Tetragonal Mn2Cu3Ni3 from first principles

Mn2Cu3Ni3 was derived from Mn2Pd3Ni3 (P-4m2; itself made from Ni3Fe by substitution) by replacing Pd by Cu.

How was it computed?
VASP relaxed the cell in PBE, with PBE PAW potentials (Mn_pv, Ni, Cu), a 500 eV cutoff, Gaussian smearing of 0.1 eV. A copy was also relaxed with the machine-learned potential MACE-MPA-0.

Computing times, on virtual CPUs of a shared server
Method | k-points | One run
PBE (VASP) | 10×10×5 | 3.8 min on 2 CPUs
MACE-MPA-0 | n/a | under 1 s on 1 CPU
One run is the wall time to compute the 8-atom cell from scratch, at fixed geometry with those k-points, plus any analysis of its bands, orbitals and charges, which differs between methods.

The density of states is a broadened average over interpolated bands, and can be 20% or more from the value at the Fermi level itself. The orbitals' densities at the program's own Fermi level add up to more than the PBE density of states. Two such values in three are over 10% too low, and some by half. The formation energy's elemental references include antiferromagnetic fcc Mn. Bulk Mn2Cu3Ni3 was computed with parallel spins. At its relaxed geometry under PBE, one antiparallel start ends about 30 meV per magnetic atom higher, and no other order was tried.

Where are the atoms?
The crystal is tetragonal (P-4m2). Its primitive cell in extended XYZ format, in Å:
8
Lattice="3.6336 0 0 0 3.6336 0 0 0 7.2381" pbc="T T T"
Mn 0 0 0
Mn 0 0 3.619
Ni 0 1.817 1.814
Ni 1.817 1.817 3.619
Ni 1.817 0 5.425
Cu 1.817 1.817 0
Cu 1.817 0 1.817
Cu 0 1.817 5.421

What is known of its stability?
At 0 K, MACE-MPA-0 finds no imaginary vibration in a supercell of 32 atoms.

What does the calculation predict?
Property | PBE | MACE-MPA-0
Formation energy (eV/atom) | −0.039 | −0.027
Spin moment per atom (μB) | 1.15 | n/a
Volume per atom (Å³) | 11.95 | 12.06
Bulk modulus (GPa) | n/a | 152
Density of states at E_F (states/eV per atom) | 0.27 | n/a

It has no band gap in PBE. Local-orbital LDA in the program SIESTA disagrees on the volume per atom, giving 10.83 Å³.